Crystal record: Na3FeAs2 (Ibam)

The starting structure is that of Na3AlAs2 (Ibam), with Al replaced by Fe.

VASP relaxed the atoms and the lattice in PBE, with PBE PAW potentials (Na_pv, Fe_pv, As), a 520 eV cutoff, Gaussian smearing of 0.1 eV and 5×5×5 k-points along the computed cell's own vectors. The spins are collinear and spin–orbit coupling is left out, so no moment has an orbital part. An atom's moment is the part within a sphere round it, so the atoms' moments needn't add up to the cell's. In a test, such moments on V to Ni lay typically 0.2 to 0.4 μB from measured ordered moments. In a test, a search of spin orders like the one below ended with antiparallel spins for three in four known antiferromagnets, and with parallel ones for seven in eight ferromagnets.

Computing times, on virtual CPUs of a shared Intel Xeon server
Method | k-points | Work | Runs | Total CPU time
PBE (VASP) | 5×5×5 | 1 cell of 24 atoms, relaxed | 11 | 11 h
A total includes any relaxation, mostly from another method's geometry, and further runs for band edges, spin states, other properties or references, whose cells and meshes can differ.

The PBE formation energy is against the pure elements, each relaxed by the same method, and has no fitted corrections. In a test on known compounds, such values lay typically 0.05 eV per atom from measured enthalpies, and over 0.18 in one case of ten. It doesn't show whether the crystal is stable against other compounds.

The crystal is orthorhombic (Ibam). Its 24-atom cell in extended XYZ format, in Å:
24
Lattice="0 0 -5.9136 3.5063 -6.7269 -2.9568 -10.5186 -6.727 2.9568" pbc="T T T"
Na -4.852 -9.202 0
Na -5.666 -10.979 -2.957
Na 2.16 -4.252 -2.957
Na -2.16 -9.202 -2.957
Na -7.012 -6.727 -1.478
Na -7.012 -6.727 1.478
Na -1.346 -2.475 -2.957
Na -2.16 -4.252 -5.914
Na -4.852 -4.252 -2.957
Na -9.173 -9.202 -2.957
Na 0 -6.727 -1.478
Na 0 -6.727 -4.435
Fe 0 0 -1.478
Fe 0 0 -4.435
Fe -3.506 -6.727 -4.435
Fe -3.506 -6.727 -1.478
As -4.883 -8.099 -2.957
As -5.635 -12.082 -5.914
As -4.883 -5.355 0
As -9.142 -8.099 0
As -1.377 -1.372 0
As -2.129 -5.355 -2.957
As 2.129 -5.355 -5.914
As -2.129 -8.099 -5.914

Spin moments in μB, in the same order of atoms:
PBE: 0.00 0.00 0.00 0.00 0.00 0.00 0.00 0.00 0.00 0.00 0.00 0.00 2.86 −2.86 −2.86 2.86 0.00 0.00 0.00 0.00 0.00 0.00 0.00 0.00

Net spin moment of the 24-atom cell: PBE gives 0.00 μB
Formation energy: PBE gives −0.331 eV/atom
Volume: PBE gives 23.25 Å³ per atom

In PBE the state given has antiparallel spins that cancel, and a gap at the computed k-points. Its spins started with sizes of 3 μB on Fe. The cell was doubled to hold this order. The crystal was first relaxed from a start with parallel spins, and two other patterns of signs were then tried at that geometry. The lower lay 158 meV per atom of Fe below the first state, so it was relaxed in its turn and is the one given. The first had parallel spins, with a net moment of 11.75 μB for this cell. An order that wasn't tried may lie lower. The relaxation kept the symmetry of the atoms and their starting spins. Any distortions of under 0.02 Å were then averaged out.